Relaxed structures: LuAuSn

Films of LuAuSn with (110) faces were cut to different thicknesses. Each has the bulk's composition, and bare surfaces. The in-plane lattice was held at the bulk's, and all atoms relaxed.

The (110) surface of LuAuSn (F-43m), 4.7 Å film, relaxed in PBE (VASP):
6
Lattice="6.6605 0 0 0 4.7097 0 0 0 15.3539" pbc="T T F"
Au 1.648 0 6.444
Sn 3.371 2.355 6.372
Lu 6.637 2.355 6.742
Lu 3.307 0 8.612
Au 4.978 2.355 8.91
Sn 0.041 0 8.981

The (110) surface of LuAuSn (F-43m), 7.1 Å film, relaxed in PBE (VASP):
9
Lattice="6.6605 0 0 0 4.7097 0 0 0 17.7077" pbc="T T F"
Sn 3.397 2.355 6.252
Au 1.711 0 6.493
Lu 6.657 2.355 6.558
Lu 3.251 0 8.854
Sn 6.61 0 8.854
Au 4.906 2.355 8.854
Lu 6.657 2.355 11.15
Au 1.711 0 11.215
Sn 3.397 2.355 11.456

The (110) surface of LuAuSn (F-43m), 9.4 Å film, relaxed in PBE (VASP):
12
Lattice="6.6605 0 0 0 4.7097 0 0 0 20.0616" pbc="T T F"
Sn 3.417 2.355 6.253
Au 1.73 0 6.529
Lu 6.656 2.355 6.563
Lu 3.281 0 8.837
Sn 6.614 0 8.821
Au 4.945 2.355 8.856
Au 1.615 0 11.206
Sn 3.284 2.355 11.24
Lu 6.611 2.355 11.224
Lu 3.326 0 13.499
Au 5.06 2.355 13.533
Sn 0.086 0 13.809

The (110) surface of LuAuSn (F-43m), 11.8 Å film, relaxed in PBE (VASP):
15
Lattice="6.6605 0 0 0 4.7097 0 0 0 22.4155" pbc="T T F"
Sn 3.447 2.355 6.22
Au 1.742 0 6.523
Lu 0.013 2.355 6.534
Lu 3.284 0 8.843
Sn 6.613 0 8.818
Au 4.947 2.355 8.829
Au 1.617 0 11.208
Sn 3.298 2.355 11.208
Lu 6.612 2.355 11.208
Lu 3.284 0 13.573
Sn 6.613 0 13.597
Au 4.947 2.355 13.587
Au 1.742 0 15.893
Lu 0.013 2.355 15.882
Sn 3.447 2.355 16.195
